Relaxed structures: Mo4S5SeTe2

One point defect at a time was put into Mo4S5SeTe2: S vacancy (site 2 of 5); S vacancy (site 3 of 5); Li interstitial. The perfect cell has 24 atoms. Its lattice was held, and the atoms relaxed.

Mo4S5SeTe2 (Pm), relaxed in r2SCAN+D3(BJ):
{"group": "Pm", "cell": {"a": 5.638, "b": 3.274, "c": 13.052, "beta": 92.48}, "sites": [["Mo", "1a", 0.1349, 0, 0.7618], ["Mo", "1a", 0.8617, 0, 0.2361], ["Mo", "1b", 0.3502, 0.5, 0.2363], ["Mo", "1b", 0.6528, 0.5, 0.7614], ["S", "1a", 0.1785, 0, 0.1179], ["S", "1a", 0.2007, 0, 0.3523], ["S", "1a", 0.7985, 0, 0.6447], ["S", "1a", 0.8207, 0, 0.8799], ["S", "1b", 0.6774, 0.5, 0.123], ["Se", "1b", 0.3243, 0.5, 0.887], ["Te", "1b", 0.2962, 0.5, 0.6155], ["Te", "1b", 0.7041, 0.5, 0.3841]]}

Mo4S5SeTe2 (Pm), relaxed in rVV10:
{"group": "Pm", "cell": {"a": 5.722, "b": 3.327, "c": 13.141, "beta": 92.67}, "sites": [["Mo", "1a", 0.351, 0, 0.2362], ["Mo", "1a", 0.6522, 0, 0.7614], ["Mo", "1b", 0.1338, 0.5, 0.7618], ["Mo", "1b", 0.8625, 0.5, 0.2359], ["S", "1a", 0.6775, 0, 0.1221], ["S", "1b", 0.1786, 0.5, 0.1168], ["S", "1b", 0.2024, 0.5, 0.353], ["S", "1b", 0.7967, 0.5, 0.6438], ["S", "1b", 0.8206, 0.5, 0.8809], ["Se", "1a", 0.3245, 0, 0.8886], ["Te", "1a", 0.2941, 0, 0.6137], ["Te", "1a", 0.7063, 0, 0.3859]]}

A neutral S vacancy (site 2 of 5) in Mo4S5SeTe2 (Pm), 24-atom cell, relaxed in r2SCAN+D3(BJ):
23
Lattice="-5.6366 3.2744 -0.1192 5.6366 3.2744 0.1192 -0.2894 -3.2744 -13.0487" pbc="T T T"
S -1.273 0 -11.535
S 1.552 -1.636 -11.41
S 4.363 0 -11.419
S 1.552 1.636 -11.41
Mo 0.547 0 -9.954
Mo -2.207 1.638 -10.011
Mo 0.547 3.274 -9.956
Mo 3.429 1.637 -9.892
S -1.333 0 -8.479
S -1.331 3.274 -8.48
Te -4.159 1.636 -8.123
Te 1.477 1.638 -8.004
Te -1.782 1.654 -5.041
Te 3.854 1.621 -4.922
S 1.073 0 -4.599
S 1.059 3.274 -4.585
Mo -3.757 1.626 -3.194
Mo -0.823 0 -3.123
Mo 1.88 1.648 -3.075
Mo -0.776 3.274 -3.133
S -4.665 3.274 -1.668
Se -1.838 1.636 -1.519
Se -1.838 4.913 -1.519

A neutral S vacancy (site 2 of 5) in Mo4S5SeTe2 (Pm), 24-atom cell, relaxed in rVV10:
23
Lattice="-5.7205 3.3275 -0.1294 5.7205 3.3275 0.1294 -0.3153 -3.3275 -13.1374" pbc="T T T"
S -1.317 0 -11.632
S 1.55 -1.662 -11.499
S 4.403 0 -11.506
S 1.55 1.662 -11.499
Mo -2.267 1.664 -10.088
Mo 0.528 0 -10.026
Mo 3.454 1.663 -9.959
Mo 0.528 3.327 -10.028
S -1.382 0 -8.535
S -1.38 3.327 -8.535
Te -4.252 1.663 -8.164
Te 1.468 1.665 -8.035
Te -1.797 1.678 -5.099
Te 3.923 1.65 -4.969
S 1.095 0 -4.635
S 1.084 3.327 -4.618
Mo -3.808 1.654 -3.216
Mo -0.782 3.327 -3.151
Mo -0.828 0 -3.139
Mo 1.913 1.673 -3.087
S -4.73 3.327 -1.669
Se -1.863 1.663 -1.509
Se -1.863 4.992 -1.509

A neutral S vacancy (site 3 of 5) in Mo4S5SeTe2 (Pm), 24-atom cell, spin-polarized, relaxed in r2SCAN+D3(BJ):
23
Lattice="-5.6366 3.2744 -0.1192 5.6366 3.2744 0.1192 -0.2894 -3.2744 -13.0487" pbc="T T T"
S -1.248 -0.01 -11.529
S 4.389 0.01 -11.409
S 1.595 1.637 -11.392
Mo 0.579 -0.022 -9.966
Mo -2.177 1.637 -10.014
Mo 0.579 3.296 -9.966
Mo 3.47 1.637 -9.891
S -1.278 0.031 -8.486
S -1.278 3.244 -8.486
Te -4.12 1.637 -8.17
Te 1.477 1.637 -8.033
Te -1.8 1.637 -5.04
Te 3.837 1.637 -4.923
S 1.013 -0.001 -4.604
S 1.013 3.276 -4.604
Mo -3.768 1.637 -3.18
Mo -0.849 0 -3.112
Mo 1.867 1.637 -3.064
Mo -0.849 3.275 -3.112
S -4.679 3.275 -1.655
Se -1.88 1.637 -1.499
S 0.958 3.274 -1.536
Se -1.884 4.912 -1.5

A neutral S vacancy (site 3 of 5) in Mo4S5SeTe2 (Pm), 24-atom cell, spin-polarized, relaxed in rVV10:
23
Lattice="-5.7205 3.3275 -0.1294 5.7205 3.3275 0.1294 -0.3153 -3.3275 -13.1374" pbc="T T T"
S -1.289 -0.01 -11.627
S 4.432 0.01 -11.497
S 1.595 1.664 -11.483
Mo -2.24 1.664 -10.095
Mo 0.564 -0.02 -10.038
Mo 3.496 1.664 -9.96
Mo 0.564 3.347 -10.038
S -1.328 0.031 -8.542
S -1.328 3.297 -8.542
Te -4.212 1.664 -8.213
Te 1.474 1.664 -8.062
Te -1.82 1.664 -5.097
Te 3.902 1.664 -4.97
S 1.034 -0.001 -4.641
S 1.034 3.329 -4.641
Mo -3.822 1.664 -3.204
Mo -0.857 0 -3.131
Mo 1.898 1.664 -3.078
Mo -0.857 3.328 -3.131
S -4.747 3.328 -1.658
Se -1.907 1.664 -1.49
S 0.974 3.327 -1.529
Se -1.911 4.991 -1.49

A neutral Li interstitial in Mo4S5SeTe2 (Pm), 24-atom cell, relaxed in r2SCAN+D3(BJ):
25
Lattice="-5.6366 3.2744 -0.1192 5.6366 3.2744 0.1192 -0.2894 -3.2744 -13.0487" pbc="T T T"
Li -4.97 0.067 -12.791
S -1.347 0.066 -11.52
S 4.276 0.066 -11.365
S 1.511 -1.542 -11.323
S 1.51 1.675 -11.324
Mo -2.228 1.68 -9.958
Mo 0.428 0.066 -9.914
Mo 0.474 3.341 -9.893
Mo 3.408 1.727 -9.838
S -1.395 0.066 -8.396
S -1.389 3.341 -8.421
Te -4.212 1.707 -8.078
Te 1.425 1.699 -7.959
Te -1.94 1.709 -5.26
Te 3.697 1.695 -5.141
S 0.865 0.065 -4.815
S 0.863 3.339 -4.825
Mo -3.906 1.679 -3.403
Mo -1.017 0.065 -3.333
Mo 1.73 1.724 -3.284
Mo -0.984 3.339 -3.312
S 0.813 0.065 -1.831
Se -2.027 1.702 -1.704
S 0.82 3.339 -1.734
Se 3.609 1.702 -1.585

A neutral Li interstitial in Mo4S5SeTe2 (Pm), 24-atom cell, relaxed in rVV10:
25
Lattice="-5.7205 3.3275 -0.1294 5.7205 3.3275 0.1294 -0.3153 -3.3275 -13.1374" pbc="T T T"
Li -5.072 0.069 -12.883
S -1.397 0.068 -11.631
S 4.308 0.068 -11.46
S 1.502 -1.566 -11.418
S 1.502 1.703 -11.419
Mo 0.399 0.068 -9.994
Mo -2.292 1.705 -10.043
Mo 0.448 3.395 -9.967
Mo 3.428 1.758 -9.914
S -1.451 0.068 -8.456
S -1.448 3.395 -8.483
Te -4.311 1.736 -8.128
Te 1.409 1.727 -7.998
Te -1.953 1.736 -5.311
Te 3.768 1.722 -5.181
S 0.891 3.393 -4.856
S 0.892 0.065 -4.845
Mo -3.952 1.703 -3.422
Mo -1.023 0.065 -3.348
Mo 1.768 1.754 -3.293
Mo -0.986 3.392 -3.323
S 0.835 0.065 -1.827
Se -2.048 1.728 -1.686
S 0.842 3.392 -1.719
Se -2.048 5.057 -1.686
